Relaxed structures: Rh4CuZnGa2

In Rh4CuZnGa2, every Rh atom was replaced by Ir or Au. Each began in the structure of Rh4CuZnGa2, and the atoms and the lattice relaxed within its symmetry.

Rh4CuZnGa2 (P4/mmm), relaxed in PBEsol (GPAW):
{"group": "P4/mmm", "cell": {"a": 4.212, "c": 5.946}, "sites": [["Cu", "1a", 0, 0, 0], ["Ga", "1b", 0, 0, 0.5], ["Ga", "1c", 0.5, 0.5, 0], ["Rh", "4i", 0, 0.5, 0.2492], ["Zn", "1d", 0.5, 0.5, 0.5]]}

Rh4CuZnGa2 (P4/mmm), relaxed in rMS-RPBEl (VASP):
{"group": "P4/mmm", "cell": {"a": 4.219, "c": 5.964}, "sites": [["Cu", "1a", 0, 0, 0], ["Ga", "1b", 0, 0, 0.5], ["Ga", "1c", 0.5, 0.5, 0], ["Rh", "4i", 0, 0.5, 0.2487], ["Zn", "1d", 0.5, 0.5, 0.5]]}

Ir4CuZnGa2 (P4/mmm), relaxed in PBEsol (GPAW):
{"group": "P4/mmm", "cell": {"a": 4.237, "c": 5.977}, "sites": [["Cu", "1a", 0, 0, 0], ["Ga", "1b", 0, 0, 0.5], ["Ga", "1c", 0.5, 0.5, 0], ["Ir", "4i", 0, 0.5, 0.2483], ["Zn", "1d", 0.5, 0.5, 0.5]]}

Ir4CuZnGa2 (P4/mmm), relaxed in rMS-RPBEl (VASP):
{"group": "P4/mmm", "cell": {"a": 4.241, "c": 5.973}, "sites": [["Cu", "1a", 0, 0, 0], ["Ga", "1b", 0, 0, 0.5], ["Ga", "1c", 0.5, 0.5, 0], ["Ir", "4i", 0, 0.5, 0.2476], ["Zn", "1d", 0.5, 0.5, 0.5]]}

Au4CuZnGa2 (P4/mmm), unstable to distortion according to a learned potential, relaxed in PBEsol (GPAW):
{"group": "P4/mmm", "cell": {"a": 4.427, "c": 6.372}, "sites": [["Au", "4i", 0, 0.5, 0.2479], ["Cu", "1a", 0, 0, 0], ["Ga", "1b", 0, 0, 0.5], ["Ga", "1c", 0.5, 0.5, 0], ["Zn", "1d", 0.5, 0.5, 0.5]]}

Au4CuZnGa2 (P4/mmm), unstable to distortion according to a learned potential, relaxed in rMS-RPBEl (VASP):
{"group": "P4/mmm", "cell": {"a": 4.425, "c": 6.389}, "sites": [["Au", "4i", 0, 0.5, 0.2473], ["Cu", "1a", 0, 0, 0], ["Ga", "1b", 0, 0, 0.5], ["Ga", "1c", 0.5, 0.5, 0], ["Zn", "1d", 0.5, 0.5, 0.5]]}

Au4CuZnGa2 (P4/mmm), held on the lattice of Rh4CuZnGa2, relaxed in r2SCAN (VASP):
{"group": "P4/mmm", "cell": {"a": 4.219, "c": 5.958}, "sites": [["Au", "4i", 0, 0.5, 0.2487], ["Cu", "1a", 0, 0, 0], ["Ga", "1b", 0, 0, 0.5], ["Ga", "1c", 0.5, 0.5, 0], ["Zn", "1d", 0.5, 0.5, 0.5]]}

Au4CuZnGa2 (P4/mmm), held on the lattice of Rh4CuZnGa2, relaxed in PBEsol (GPAW):
{"group": "P4/mmm", "cell": {"a": 4.211, "c": 5.947}, "sites": [["Au", "4i", 0, 0.5, 0.2492], ["Cu", "1a", 0, 0, 0], ["Ga", "1b", 0, 0, 0.5], ["Ga", "1c", 0.5, 0.5, 0], ["Zn", "1d", 0.5, 0.5, 0.5]]}

Au4CuZnGa2 (P4/mmm), held on the lattice of Rh4CuZnGa2, relaxed in rMS-RPBEl (VASP):
{"group": "P4/mmm", "cell": {"a": 4.219, "c": 5.964}, "sites": [["Au", "4i", 0, 0.5, 0.2485], ["Cu", "1a", 0, 0, 0], ["Ga", "1b", 0, 0, 0.5], ["Ga", "1c", 0.5, 0.5, 0], ["Zn", "1d", 0.5, 0.5, 0.5]]}
